Relaxed structures: GdVO4

In GdVO4, a fraction x of the Gd atoms was replaced by Dy. Every composition used one cell of 12 atoms with 2 of these sites, and the atoms and the lattice relaxed.

GdDyV2O8 (I-4m2), spin-polarized, relaxed in r2SCAN:
{"group": "I-4m2", "cell": {"a": 7.167, "c": 6.324}, "sites": [["Dy", "2c", 0, 0.5, 0.25], ["Gd", "2a", 0, 0, 0], ["O", "8i", 0, 0.1846, 0.3289], ["O", "8i", 0, 0.3171, 0.9228], ["V", "2b", 0, 0, 0.5], ["V", "2d", 0, 0.5, 0.75]]}

DyVO4 (I41/amd), spin-polarized, relaxed in PBEsol:
{"group": "I4_1/amd", "origin": 2, "cell": {"a": 7.121, "c": 6.229}, "sites": [["Dy", "4b", 0, 0.25, 0.375], ["O", "16h", 0, 0.0652, 0.7001], ["V", "4a", 0, 0.25, 0.875]]}

DyVO4 (I41/amd), spin-polarized, relaxed in r2SCAN:
{"group": "I4_1/amd", "origin": 2, "cell": {"a": 7.122, "c": 6.305}, "sites": [["Dy", "4b", 0, 0.25, 0.375], ["O", "16h", 0, 0.0649, 0.7028], ["V", "4a", 0, 0.25, 0.875]]}
